Nb3Al5 (Cmmm)

This crystal was modelled from Ta3Al5 (Cmmm) by replacing Ta by Nb.

How was it computed?
Structure relaxed by r2SCAN in our DFT code. Also run on that structure: the hybrid HSE06 (our DFT code). Relaxed separately: PBEsol (our DFT code).

Computing times, on virtual CPUs of a shared AMD EPYC server
Method | k-points | One run
r2SCAN (our DFT code) | 6×6×10 | 33 s on 1 CPU
PBEsol (our DFT code) | 6×6×10 | 25 s on 1 CPU
MS2 (VASP) | 6×6×10 | not given
HSE06 (our DFT code) | 5×5×8 | 53 s on 2 CPUs
One run is the wall time to compute the 8-atom cell from scratch, at fixed geometry with those k-points, plus any analysis of its bands, orbitals and charges, which differs between methods.

The resistivity is only the part that phonons cause in a perfect, ordered crystal, by the Boltzmann equation with harmonic phonons and no thermal expansion. In tests, half of 74 compounds measured 1.1 to 2 times r2SCAN's value, or 1.2 to 2.1 times PBEsol's, in part from their defects. A quarter measured more, carbides often several times as much, and a few about a third less than was computed. The mean over directions is the inverse of the mean conductivity, and is near a polycrystal's value. HSE06 tends to make a metal's bands too wide and its moments too large, so a GGA is often nearer to measurement. The density of states is a broadened average over interpolated bands, and can be 20% or more from the value at the Fermi level itself.

Where are the atoms?
The crystal is orthorhombic (Cmmm). Its primitive cell in POSCAR format:
Nb3Al5
1.0
4.0686 -4.2371 0
4.0686 4.2371 0
0 0 3.7825
Al Nb
5 3
Direct
0.5 0.5 0
0 0.5 0
0.5 0 0
0.7567 0.2433 0.5
0.2433 0.7567 0.5
0 0 0
0.2644 0.2644 0.5
0.7356 0.7356 0.5

What is known of its stability?
At 0 K, r2SCAN finds no imaginary vibration in a supercell of 128 atoms.

What does the calculation predict?
Formation energy (eV/atom): r2SCAN gives −0.365, PBEsol gives −0.311
Volume per atom (Å³): r2SCAN gives 16.30, PBEsol gives 16.10
Resistivity from phonons at 300 K (mean over directions), in μΩ cm: r2SCAN gives 25.0, PBEsol gives 21.1
Bulk modulus (GPa): PBEsol gives 142
Density of states at E_F (states/eV per atom): r2SCAN gives 0.45, HSE06 gives 0.35, PBEsol gives 0.48

It has no band gap in r2SCAN, and the states at the Fermi level are mainly Nb d. It has none in HSE06 either.